Relaxed structures: CaSn3Se4

One point defect at a time was put into CaSn3Se4: Sn-on-Se antisite (next to 1 Ca and 5 Sn); Sn vacancy (site 2 of 2). The perfect cell has 32 atoms. Its lattice was held, and the atoms relaxed.

CaSn3Se4 (Cmmm), relaxed in SOGGA (VASP):
{"group": "Cmmm", "cell": {"a": 8.405, "b": 11.847, "c": 4.181}, "sites": [["Ca", "2a", 0, 0, 0], ["Se", "4h", 0.2457, 0, 0.5], ["Se", "4i", 0, 0.248, 0], ["Sn", "2b", 0, 0.5, 0], ["Sn", "4f", 0.25, 0.25, 0.5]]}

A neutral Sn-on-Se antisite (next to 1 Ca and 5 Sn) in CaSn3Se4 (Cmmm), 32-atom cell, relaxed in r2SCAN (VASP):
{"group": "Imm2", "cell": {"a": 8.534, "b": 17.003, "c": 12.035}, "sites": [["Ca", "2a", 0, 0, 0.998], ["Ca", "2b", 0, 0.5, 0.0089], ["Ca", "4d", 0, 0.2493, 0.9991], ["Se", "2a", 0, 0, 0.2468], ["Se", "2a", 0, 0, 0.7508], ["Se", "2b", 0, 0.5, 0.2499], ["Se", "4d", 0, 0.2483, 0.7522], ["Se", "4d", 0, 0.2551, 0.2471], ["Se", "8e", 0.2457, 0.3748, 0.9946], ["Se", "8e", 0.2458, 0.1242, 0.9918], ["Sn", "2a", 0, 0, 0.506], ["Sn", "2b", 0, 0.5, 0.5005], ["Sn", "2b", 0, 0.5, 0.7447], ["Sn", "4d", 0, 0.2501, 0.4999], ["Sn", "8e", 0.2477, 0.3784, 0.7575], ["Sn", "8e", 0.2484, 0.3734, 0.2555]]}

A neutral Sn-on-Se antisite (next to 1 Ca and 5 Sn) in CaSn3Se4 (Cmmm), 32-atom cell, relaxed in PBEsol (GPAW):
{"group": "Imm2", "cell": {"a": 8.434, "b": 16.795, "c": 11.893}, "sites": [["Ca", "2a", 0, 0, 0.0012], ["Ca", "2b", 0, 0.5, 0.9869], ["Ca", "4d", 0, 0.2498, 0.0013], ["Se", "2a", 0, 0, 0.2491], ["Se", "2a", 0, 0, 0.7526], ["Se", "2b", 0, 0.5, 0.7444], ["Se", "4d", 0, 0.2484, 0.2489], ["Se", "4d", 0, 0.254, 0.7531], ["Se", "8e", 0.2457, 0.375, 0.0018], ["Se", "8e", 0.246, 0.1245, 0.0038], ["Sn", "2a", 0, 0, 0.4986], ["Sn", "2b", 0, 0.5, 0.2507], ["Sn", "2b", 0, 0.5, 0.4976], ["Sn", "4d", 0, 0.2496, 0.5009], ["Sn", "8e", 0.2485, 0.3769, 0.2486], ["Sn", "8e", 0.2495, 0.3738, 0.7484]]}

A neutral Sn-on-Se antisite (next to 1 Ca and 5 Sn) in CaSn3Se4 (Cmmm), 32-atom cell, relaxed in SOGGA (VASP):
{"group": "Imm2", "cell": {"a": 8.405, "b": 16.723, "c": 11.847}, "sites": [["Ca", "2a", 0, 0, 0.9991], ["Ca", "2b", 0, 0.5, 0.0137], ["Ca", "4d", 0, 0.2497, 0.9986], ["Se", "2a", 0, 0, 0.2477], ["Se", "2a", 0, 0, 0.7509], ["Se", "2b", 0, 0.5, 0.2567], ["Se", "4d", 0, 0.2483, 0.7509], ["Se", "4d", 0, 0.254, 0.2469], ["Se", "8e", 0.2459, 0.375, 0.9985], ["Se", "8e", 0.2463, 0.1244, 0.9965], ["Sn", "2a", 0, 0, 0.5008], ["Sn", "2b", 0, 0.5, 0.5031], ["Sn", "2b", 0, 0.5, 0.7503], ["Sn", "4d", 0, 0.2496, 0.4989], ["Sn", "8e", 0.2487, 0.3765, 0.7508], ["Sn", "8e", 0.2497, 0.374, 0.2511]]}

A neutral Sn vacancy (site 2 of 2) in CaSn3Se4 (Cmmm), 32-atom cell, relaxed in r2SCAN (VASP):
{"group": "C2/m", "cell": {"a": 14.754, "b": 17.003, "c": 8.534, "beta": 125.34}, "sites": [["Ca", "8j", 0.2474, 0.1241, 0.9986], ["Se", "4i", 0.2482, 0.5, 0.7509], ["Se", "4i", 0.2499, 0.5, 0.2457], ["Se", "8j", 0.0005, 0.1321, 0.7374], ["Se", "8j", 0.0036, 0.3787, 0.7603], ["Se", "8j", 0.2499, 0.2493, 0.2436], ["Sn", "2b", 0, 0.5, 0], ["Sn", "2c", 0, 0, 0.5], ["Sn", "2d", 0, 0.5, 0.5], ["Sn", "4g", 0, 0.2524, 0], ["Sn", "4h", 0, 0.2466, 0.5], ["Sn", "8j", 0.2456, 0.1219, 0.4843]]}

A neutral Sn vacancy (site 2 of 2) in CaSn3Se4 (Cmmm), 32-atom cell, relaxed in PBEsol (GPAW):
{"group": "C2/m", "cell": {"a": 14.58, "b": 16.795, "c": 8.434, "beta": 125.34}, "sites": [["Ca", "8j", 0.2474, 0.3759, 0.9957], ["Se", "4i", 0.2482, 0, 0.2445], ["Se", "4i", 0.2499, 0, 0.7534], ["Se", "8j", 0.0004, 0.3688, 0.7615], ["Se", "8j", 0.003, 0.1224, 0.7487], ["Se", "8j", 0.2496, 0.2501, 0.2445], ["Sn", "2a", 0, 0, 0], ["Sn", "2b", 0, 0.5, 0], ["Sn", "2c", 0, 0, 0.5], ["Sn", "4g", 0, 0.2518, 0], ["Sn", "4h", 0, 0.2494, 0.5], ["Sn", "8j", 0.2466, 0.3777, 0.5054]]}

A neutral Sn vacancy (site 2 of 2) in CaSn3Se4 (Cmmm), 32-atom cell, relaxed in SOGGA (VASP):
{"group": "C2/m", "cell": {"a": 14.526, "b": 16.723, "c": 8.405, "beta": 125.35}, "sites": [["Ca", "8j", 0.2474, 0.3759, 0.9955], ["Se", "4i", 0.2484, 0, 0.2449], ["Se", "4i", 0.2498, 0, 0.753], ["Se", "8j", 0.0002, 0.3691, 0.7607], ["Se", "8j", 0.003, 0.1225, 0.7491], ["Se", "8j", 0.2495, 0.2503, 0.2447], ["Sn", "2a", 0, 0, 0], ["Sn", "2b", 0, 0.5, 0], ["Sn", "2c", 0, 0, 0.5], ["Sn", "4g", 0, 0.2516, 0], ["Sn", "4h", 0, 0.2496, 0.5], ["Sn", "8j", 0.247, 0.3776, 0.5052]]}
